Relaxed structures: Sn4S7Te

Biaxial strain was applied to Sn4S7Te in the (0001) plane. Positive strain is tensile. The atoms and the rest of the lattice relaxed, so that the only stress is the imposed one.

Sn4S7Te (R3m), -1% biaxial strain in the (0001) plane, relaxed in PBEsol (GPAW):
{"group": "R3m", "cell": {"a": 7.43, "c": 17.966}, "sites": [["S", "3a", 0, 0, 0.6246], ["S", "9b", 0.008, 0.504, 0.1284], ["S", "9b", 0.1722, 0.3443, 0.9592], ["Sn", "3a", 0, 0, 0.3778], ["Sn", "9b", 0.1683, 0.3366, 0.2097], ["Te", "3a", 0, 0, 0.1056]]}

Sn4S7Te (R3m), +1% biaxial strain in the (0001) plane, relaxed in PBEsol (GPAW):
{"group": "R3m", "cell": {"a": 7.581, "c": 17.791}, "sites": [["S", "3a", 0, 0, 0.6245], ["S", "9b", 0.0135, 0.5067, 0.1285], ["S", "9b", 0.1748, 0.3496, 0.959], ["Sn", "3a", 0, 0, 0.3775], ["Sn", "9b", 0.1687, 0.3374, 0.2097], ["Te", "3a", 0, 0, 0.1063]]}

Sn4S7Te (R3m), +2% biaxial strain in the (0001) plane, relaxed in PBEsol (GPAW):
{"group": "R3m", "cell": {"a": 7.656, "c": 17.7}, "sites": [["S", "3a", 0, 0, 0.6245], ["S", "9b", 0.0161, 0.508, 0.1285], ["S", "9b", 0.176, 0.352, 0.959], ["Sn", "3a", 0, 0, 0.3774], ["Sn", "9b", 0.1689, 0.3379, 0.2097], ["Te", "3a", 0, 0, 0.1065]]}

Sn4S7Te (R3m), +2% biaxial strain in the (0001) plane, other dimensions held, relaxed in PBEsol (GPAW):
{"group": "R3m", "cell": {"a": 7.656, "c": 17.878}, "sites": [["S", "3a", 0, 0, 0.6236], ["S", "9b", 0.0169, 0.5084, 0.1288], ["S", "9b", 0.1764, 0.3527, 0.9588], ["Sn", "3a", 0, 0, 0.3774], ["Sn", "9b", 0.1689, 0.3379, 0.2096], ["Te", "3a", 0, 0, 0.1074]]}
